Relaxed structures: VNbTaO6

In VNbTaO6, the spins of the V atoms were started parallel, alternating in sign from one plane of V to the next, or absent. The atoms, the lattice and the sizes of the moments relaxed in each state.

VNbTaO6 (P42nm), spins ferromagnetic, relaxed in r2SCAN (VASP):
{"group": "P4_2nm", "cell": {"a": 4.774, "c": 9.09}, "sites": [["Nb", "2a", 0, 0, 0.9979], ["O", "4c", 0.1904, 0.1904, 0.1698], ["O", "4c", 0.2017, 0.2017, 0.4964], ["O", "4c", 0.2045, 0.2045, 0.8419], ["Ta", "2a", 0, 0, 0.3378], ["V", "2a", 0, 0, 0.6709]]}

VNbTaO6 (P42nm), spins ferromagnetic, relaxed in PBEsol (Quantum ESPRESSO):
{"group": "P4_2nm", "cell": {"a": 4.755, "c": 8.934}, "sites": [["Nb", "2a", 0, 0, 0.9973], ["O", "4c", 0.197, 0.197, 0.1705], ["O", "4c", 0.2001, 0.2001, 0.5017], ["O", "4c", 0.2043, 0.2043, 0.836], ["Ta", "2a", 0, 0, 0.3372], ["V", "2a", 0, 0, 0.6718]]}

VNbTaO6 (P42nm), spins alternating (001) planes, relaxed in r2SCAN (VASP):
{"group": "P4_2nm", "cell": {"a": 4.776, "c": 9.085}, "sites": [["Nb", "2a", 0, 0, 0.9979], ["O", "4c", 0.1902, 0.1902, 0.1697], ["O", "4c", 0.2019, 0.2019, 0.4964], ["O", "4c", 0.2044, 0.2044, 0.842], ["Ta", "2a", 0, 0, 0.3379], ["V", "2a", 0, 0, 0.6707]]}

VNbTaO6 (P42nm), spins alternating (001) planes, relaxed in PBEsol (Quantum ESPRESSO):
{"group": "P4_2nm", "cell": {"a": 4.758, "c": 8.898}, "sites": [["Nb", "2a", 0, 0, 0.9976], ["O", "4c", 0.198, 0.198, 0.1702], ["O", "4c", 0.2004, 0.2004, 0.5023], ["O", "4c", 0.2044, 0.2044, 0.8353], ["Ta", "2a", 0, 0, 0.3375], ["V", "2a", 0, 0, 0.672]]}

VNbTaO6 (P42nm), no spin, relaxed in r2SCAN (VASP):
{"group": "P4_2nm", "cell": {"a": 4.81, "c": 8.694}, "sites": [["Nb", "2a", 0, 0, 0.9896], ["O", "4c", 0.2014, 0.2014, 0.5049], ["O", "4c", 0.2051, 0.2051, 0.1712], ["O", "4c", 0.2127, 0.2127, 0.8279], ["Ta", "2a", 0, 0, 0.3398], ["V", "2a", 0, 0, 0.6853]]}

VNbTaO6 (P42nm), no spin, relaxed in PBEsol (Quantum ESPRESSO):
{"group": "P4_2nm", "cell": {"a": 4.794, "c": 8.615}, "sites": [["Nb", "2a", 0, 0, 0.993], ["O", "4c", 0.201, 0.201, 0.5069], ["O", "4c", 0.2082, 0.2082, 0.1701], ["O", "4c", 0.2117, 0.2117, 0.8255], ["Ta", "2a", 0, 0, 0.3397], ["V", "2a", 0, 0, 0.6849]]}
